Relaxed structures: Ag5Al6

Hydrostatic pressure was applied to Ag5Al6. The atoms and the lattice relaxed at each pressure.

Ag5Al6 (Immm), relaxed in PBEsol (VASP):
{"group": "Immm", "cell": {"a": 4.223, "b": 6.992, "c": 12.522}, "sites": [["Ag", "2a", 0, 0, 0], ["Ag", "4i", 0, 0, 0.3297], ["Ag", "4j", 0, 0.5, 0.3338], ["Al", "4h", 0, 0.2258, 0.5], ["Al", "8l", 0, 0.2631, 0.1584]]}

Ag5Al6 (Immm), at 1.5 GPa, relaxed in PBEsol (VASP):
{"group": "Immm", "cell": {"a": 4.227, "b": 6.87, "c": 12.522}, "sites": [["Ag", "2a", 0, 0, 0], ["Ag", "4i", 0, 0, 0.3291], ["Ag", "4j", 0, 0.5, 0.3343], ["Al", "4h", 0, 0.225, 0.5], ["Al", "8l", 0, 0.2642, 0.1578]]}

Ag5Al6 (Immm), at 1.5 GPa, relaxed in r2SCAN (VASP):
{"group": "Immm", "cell": {"a": 4.244, "b": 6.865, "c": 12.601}, "sites": [["Ag", "2a", 0, 0, 0], ["Ag", "4i", 0, 0, 0.3299], ["Ag", "4j", 0, 0.5, 0.3346], ["Al", "4h", 0, 0.2246, 0.5], ["Al", "8l", 0, 0.2645, 0.1581]]}

Ag5Al6 (Immm), at 3 GPa, relaxed in PBEsol (VASP):
{"group": "Immm", "cell": {"a": 4.22, "b": 6.789, "c": 12.505}, "sites": [["Ag", "2a", 0, 0, 0], ["Ag", "4i", 0, 0, 0.3287], ["Ag", "4j", 0, 0.5, 0.3347], ["Al", "4h", 0, 0.2243, 0.5], ["Al", "8l", 0, 0.265, 0.1574]]}

Ag5Al6 (Immm), at 3 GPa, relaxed in r2SCAN (VASP):
{"group": "Immm", "cell": {"a": 4.239, "b": 6.778, "c": 12.589}, "sites": [["Ag", "2a", 0, 0, 0], ["Ag", "4i", 0, 0, 0.3295], ["Ag", "4j", 0, 0.5, 0.335], ["Al", "4h", 0, 0.224, 0.5], ["Al", "8l", 0, 0.2653, 0.1577]]}

Ag5Al6 (Immm), at 4.5 GPa, relaxed in PBEsol (VASP):
{"group": "Immm", "cell": {"a": 4.212, "b": 6.72, "c": 12.487}, "sites": [["Ag", "2a", 0, 0, 0], ["Ag", "4i", 0, 0, 0.3284], ["Ag", "4j", 0, 0.5, 0.3349], ["Al", "4h", 0, 0.2239, 0.5], ["Al", "8l", 0, 0.2656, 0.1571]]}

Ag5Al6 (Immm), at 6 GPa, relaxed in PBEsol (VASP):
{"group": "Immm", "cell": {"a": 4.208, "b": 6.645, "c": 12.474}, "sites": [["Ag", "2a", 0, 0, 0], ["Ag", "4i", 0, 0, 0.328], ["Ag", "4j", 0, 0.5, 0.3351], ["Al", "4h", 0, 0.2235, 0.5], ["Al", "8l", 0, 0.2663, 0.1567]]}
